Relaxed structures: ScGa2N3

In ScGa2N3, one Ga atom in 8 (site 2 of 2) was replaced by Ge, Cd or Hg. All runs used one cell of 24 atoms, in which the atoms and the lattice relaxed.

ScGa2N3 (Cmc21), relaxed in r2SCAN+rVV10:
{"group": "Cmc2_1", "cell": {"a": 3.28, "b": 17.305, "c": 5.155}, "sites": [["Ga", "4a", 0, 0.0508, 0.0058], ["Ga", "4a", 0, 0.3937, 0.0046], ["N", "4a", 0, 0.0558, 0.6272], ["N", "4a", 0, 0.2841, 0.1004], ["N", "4a", 0, 0.3988, 0.6274], ["Sc", "4a", 0, 0.2823, 0.5095]]}

Ge substituting for Ga (site 2 of 2) in ScGa2N3 (Cmc21), 1 in 8, relaxed in r2SCAN:
24
Lattice="3.2831 -0.0015 5.0607 3.2831 0.0024 -5.0607 1.6429 8.8217 -0.0031" pbc="T T T"
N 3.281 0.956 -3.149
N 4.931 3.741 -3.013
Sc 3.293 4.95 -2.683
Ga 4.907 1.872 -2.54
Ga 4.925 7.943 -2.548
N 1.646 1.766 -0.604
N 4.918 1.758 -0.603
N 4.925 7.854 -0.624
N 3.288 5.064 -0.494
N 6.562 5.063 -0.485
Sc 4.923 3.85 -0.137
Sc 1.645 3.864 -0.14
Ga 3.281 0.89 -0.026
Ga 6.567 0.918 -0.018
Ga 3.303 6.933 -0.041
Ga 6.549 6.935 -0.041
N 3.284 0.919 1.942
N 3.342 7.103 1.918
N 6.511 7.102 1.918
N 4.922 3.758 2.052
Sc 3.275 4.95 2.388
Ga 4.942 1.88 2.52
Ge 4.927 7.945 2.508
N 4.927 7.857 4.395

Ge substituting for Ga (site 2 of 2) in ScGa2N3 (Cmc21), 1 in 8, relaxed in PBEsol (doubtful: it relaxed to a cell whose proportions differ from the given one's by over 8%):
24
Lattice="3.2777 -0.0004 5.055 3.2777 0.0016 -5.055 1.6405 8.8014 -0.0015" pbc="T T T"
N 3.275 0.954 -3.143
N 4.922 3.742 -3.022
Sc 3.29 4.939 -2.672
Ga 4.899 1.875 -2.538
Ga 4.917 7.919 -2.542
N 1.643 1.772 -0.601
N 4.91 1.764 -0.6
N 4.917 7.834 -0.617
N 3.284 5.04 -0.504
N 6.551 5.039 -0.496
Sc 4.915 3.842 -0.127
Sc 1.643 3.857 -0.135
Ga 3.275 0.892 -0.026
Ga 6.556 0.918 -0.018
Ga 3.296 6.909 -0.039
Ga 6.541 6.911 -0.039
N 3.278 0.926 1.94
N 3.333 7.075 1.92
N 6.504 7.074 1.92
N 4.915 3.763 2.041
Sc 3.267 4.94 2.392
Ga 4.933 1.883 2.516
Ge 4.919 7.925 2.505
N 4.919 7.838 4.397

Ge substituting for Ga (site 2 of 2) in ScGa2N3 (Cmc21), 1 in 8, relaxed in r2SCAN+rVV10:
24
Lattice="3.276 -0.002 5.0335 3.276 0.0032 -5.0335 1.6396 8.8206 -0.0043" pbc="T T T"
N 3.274 0.955 -3.127
N 4.921 3.738 -2.992
Sc 3.284 4.952 -2.682
Ga 4.897 1.872 -2.529
Ga 4.915 7.945 -2.535
N 1.643 1.763 -0.597
N 4.907 1.755 -0.596
N 4.915 7.855 -0.617
N 3.28 5.068 -0.488
N 6.549 5.067 -0.478
Sc 4.912 3.847 -0.152
Sc 1.642 3.861 -0.152
Ga 3.274 0.89 -0.025
Ga 6.553 0.917 -0.018
Ga 3.297 6.934 -0.044
Ga 6.535 6.936 -0.044
N 3.277 0.917 1.937
N 3.335 7.104 1.911
N 6.497 7.104 1.911
N 4.912 3.753 2.043
Sc 3.269 4.952 2.362
Ga 4.93 1.878 2.503
Ge 4.917 7.944 2.496
N 4.916 7.857 4.377

Cd substituting for Ga (site 2 of 2) in ScGa2N3 (Cmc21), 1 in 8, relaxed in r2SCAN:
24
Lattice="3.3136 0.0122 5.2444 3.3135 -0.0132 -5.2444 1.6554 8.7396 0.0209" pbc="T T T"
N 3.313 0.984 -3.263
N 3.476 6.848 -3.323
N 4.949 3.766 -3.167
Ga 4.976 1.888 -2.647
Sc 3.33 4.903 -2.631
Ga 4.967 7.854 -2.621
N 1.642 1.778 -0.687
N 4.988 1.77 -0.687
N 4.967 7.762 -0.626
N 3.32 4.941 -0.512
N 6.616 4.943 -0.547
Ga 3.314 0.915 -0.058
Ga 6.628 0.903 0
Sc 1.65 3.816 -0.028
Sc 4.973 3.805 -0.014
Ga 3.305 6.839 0.007
Ga 6.632 6.834 -0.005
N 3.318 1.185 1.869
N 3.149 6.858 1.933
N 4.988 3.81 2.088
Ga 4.968 1.914 2.598
Sc 3.294 4.898 2.584
Cd 4.972 7.862 2.59
N 4.97 7.781 4.776

Cd substituting for Ga (site 2 of 2) in ScGa2N3 (Cmc21), 1 in 8, relaxed in PBEsol (doubtful: it relaxed to a cell whose proportions differ from the given one's by over 8%):
24
Lattice="3.3042 0.0145 5.2305 3.3041 -0.0154 -5.2305 1.6509 8.7205 0.0247" pbc="T T T"
N 3.303 0.984 -3.252
N 3.462 6.829 -3.31
N 4.937 3.765 -3.16
Ga 4.96 1.886 -2.636
Sc 3.319 4.891 -2.623
Ga 4.953 7.836 -2.612
N 1.639 1.782 -0.678
N 4.972 1.774 -0.679
N 4.953 7.744 -0.624
N 3.311 4.923 -0.515
N 6.598 4.924 -0.547
Ga 3.305 0.912 -0.054
Ga 6.609 0.905 0
Sc 1.646 3.81 -0.024
Sc 4.959 3.798 -0.011
Ga 3.297 6.82 0.005
Ga 6.612 6.815 -0.007
N 3.308 1.171 1.876
N 3.145 6.842 1.932
N 4.972 3.809 2.08
Ga 4.955 1.914 2.594
Sc 3.286 4.89 2.58
Cd 4.958 7.835 2.587
N 4.956 7.768 4.762

Cd substituting for Ga (site 2 of 2) in ScGa2N3 (Cmc21), 1 in 8, relaxed in r2SCAN+rVV10:
24
Lattice="3.3083 0.0128 5.2246 3.3081 -0.0142 -5.2245 1.6523 8.7258 0.0222" pbc="T T T"
N 3.47 6.841 -3.308
N 3.307 0.983 -3.249
N 4.941 3.759 -3.153
Ga 4.967 1.883 -2.637
Sc 3.325 4.898 -2.623
Ga 4.958 7.843 -2.608
N 1.639 1.771 -0.682
N 4.98 1.764 -0.682
N 4.958 7.75 -0.621
N 3.315 4.933 -0.506
N 6.605 4.935 -0.544
Ga 3.309 0.912 -0.057
Ga 6.617 0.9 0
Sc 1.647 3.808 -0.031
Sc 4.965 3.796 -0.016
Ga 3.3 6.829 0.006
Ga 6.62 6.823 -0.007
N 3.313 1.184 1.865
N 3.143 6.852 1.929
N 4.98 3.803 2.084
Ga 4.961 1.91 2.589
Sc 3.289 4.893 2.57
Cd 4.963 7.849 2.578
N 4.962 7.769 4.759

Hg substituting for Ga (site 2 of 2) in ScGa2N3 (Cmc21), 1 in 8, relaxed in r2SCAN:
24
Lattice="3.3164 0.0172 5.2746 3.3169 -0.0171 -5.275 1.6585 8.7245 0.0279" pbc="T T T"
N 3.514 6.82 -3.361
N 3.316 0.989 -3.281
N 4.955 3.759 -3.18
Ga 4.978 1.882 -2.65
Sc 3.33 4.887 -2.639
Ga 4.974 7.851 -2.631
N 1.643 1.783 -0.689
N 4.991 1.771 -0.689
N 6.624 4.934 -0.553
N 4.972 7.751 -0.637
N 3.323 4.933 -0.52
Ga 3.317 0.916 -0.056
Ga 6.634 0.92 0.01
Sc 1.653 3.816 -0.01
Sc 4.977 3.802 -0.01
Ga 3.316 6.826 0.004
Ga 6.633 6.822 -0.01
N 3.321 1.195 1.878
N 3.122 6.835 1.927
N 4.992 3.805 2.091
Ga 4.974 1.915 2.623
Sc 3.301 4.886 2.61
Hg 4.98 7.811 2.626
N 4.976 7.78 4.839

Hg substituting for Ga (site 2 of 2) in ScGa2N3 (Cmc21), 1 in 8, relaxed in PBEsol (doubtful: it relaxed to a cell whose proportions differ from the given one's by over 8%):
24
Lattice="3.3068 0.0192 5.26 3.3072 -0.019 -5.2603 1.6537 8.7059 0.0312" pbc="T T T"
N 3.306 0.989 -3.27
N 3.499 6.801 -3.347
N 4.943 3.757 -3.173
Ga 4.963 1.88 -2.639
Sc 3.318 4.875 -2.631
Ga 4.959 7.834 -2.622
N 1.641 1.787 -0.68
N 4.975 1.774 -0.681
N 6.605 4.917 -0.552
N 4.958 7.734 -0.634
N 3.313 4.915 -0.523
Ga 3.307 0.913 -0.051
Ga 6.615 0.922 0.01
Sc 1.649 3.81 -0.007
Sc 4.962 3.796 -0.008
Ga 3.307 6.808 0.002
Ga 6.613 6.804 -0.011
N 3.311 1.179 1.885
N 3.119 6.819 1.925
N 4.976 3.804 2.081
Ga 4.961 1.915 2.62
Sc 3.293 4.879 2.606
Hg 4.965 7.784 2.62
N 4.962 7.768 4.821

Hg substituting for Ga (site 2 of 2) in ScGa2N3 (Cmc21), 1 in 8, relaxed in r2SCAN+rVV10:
24
Lattice="3.3101 0.0181 5.2564 3.3106 -0.0181 -5.2567 1.6551 8.7095 0.0295" pbc="T T T"
N 3.309 0.988 -3.268
N 3.508 6.811 -3.348
N 4.946 3.751 -3.166
Ga 4.969 1.877 -2.64
Sc 3.323 4.881 -2.631
Ga 4.964 7.84 -2.619
N 1.64 1.777 -0.685
N 4.982 1.764 -0.685
N 4.962 7.737 -0.632
N 3.317 4.925 -0.515
N 6.611 4.926 -0.549
Ga 3.31 0.913 -0.054
Ga 6.622 0.918 0.011
Sc 1.649 3.807 -0.012
Sc 4.968 3.793 -0.012
Ga 3.31 6.815 0.003
Ga 6.619 6.81 -0.011
N 3.315 1.192 1.874
N 3.115 6.827 1.923
N 4.983 3.798 2.086
Ga 4.965 1.911 2.615
Sc 3.295 4.881 2.598
Hg 4.971 7.795 2.616
N 4.966 7.767 4.824
